Relaxed structures: AgCuNiSn

A uniaxial stress strained AgCuNiSn along [001]. Positive strain is tensile. Indices refer to the conventional cell of the ordered crystal (Pmm2). The atoms and the rest of the lattice relaxed, so that the only stress is the imposed one.

AgCuNiSn (Pmm2), -3% uniaxial strain along [001], relaxed in PBE (VASP):
{"group": "Pmm2", "cell": {"a": 4.52, "b": 5.522, "c": 4.96}, "sites": [["Ag", "2g", 0, 0.2517, 0.8581], ["Cu", "2h", 0.5, 0.2473, 0.1562], ["Ni", "1b", 0, 0.5, 0.3447], ["Ni", "1c", 0.5, 0, 0.6417], ["Sn", "1a", 0, 0, 0.353], ["Sn", "1d", 0.5, 0.5, 0.6322]]}

AgCuNiSn (Pmm2), -1.5% uniaxial strain along [001], relaxed in PBE (VASP):
{"group": "Pmm2", "cell": {"a": 4.496, "b": 5.491, "c": 5.036}, "sites": [["Ag", "2g", 0, 0.2512, 0.8593], ["Cu", "2h", 0.5, 0.2487, 0.1572], ["Ni", "1b", 0, 0.5, 0.3439], ["Ni", "1c", 0.5, 0, 0.6391], ["Sn", "1a", 0, 0, 0.3535], ["Sn", "1d", 0.5, 0.5, 0.6305]]}

AgCuNiSn (Pmm2), +1.5% uniaxial strain along [001], relaxed in PBE (VASP):
{"group": "Pmm2", "cell": {"a": 4.443, "b": 5.444, "c": 5.19}, "sites": [["Ag", "2g", 0, 0.2503, 0.862], ["Cu", "2h", 0.5, 0.2512, 0.1599], ["Ni", "1b", 0, 0.5, 0.3401], ["Ni", "1c", 0.5, 0, 0.6345], ["Sn", "1a", 0, 0, 0.3546], ["Sn", "1d", 0.5, 0.5, 0.627]]}

AgCuNiSn (Pmm2), +3% uniaxial strain along [001], relaxed in PBE (VASP):
{"group": "Pmm2", "cell": {"a": 4.415, "b": 5.427, "c": 5.266}, "sites": [["Ag", "2g", 0, 0.2499, 0.8635], ["Cu", "2h", 0.5, 0.2524, 0.1615], ["Ni", "1b", 0, 0.5, 0.3371], ["Ni", "1c", 0.5, 0, 0.6328], ["Sn", "1a", 0, 0, 0.3555], ["Sn", "1d", 0.5, 0.5, 0.6248]]}

AgCuNiSn (Pmm2), +3% uniaxial strain along [001], other dimensions held, relaxed in PBE (VASP):
{"group": "Pmm2", "cell": {"a": 4.47, "b": 5.465, "c": 5.266}, "sites": [["Ag", "2g", 0, 0.2501, 0.8634], ["Cu", "2h", 0.5, 0.2523, 0.1617], ["Ni", "1b", 0, 0.5, 0.339], ["Ni", "1c", 0.5, 0, 0.6296], ["Sn", "1a", 0, 0, 0.355], ["Sn", "1d", 0.5, 0.5, 0.6262]]}
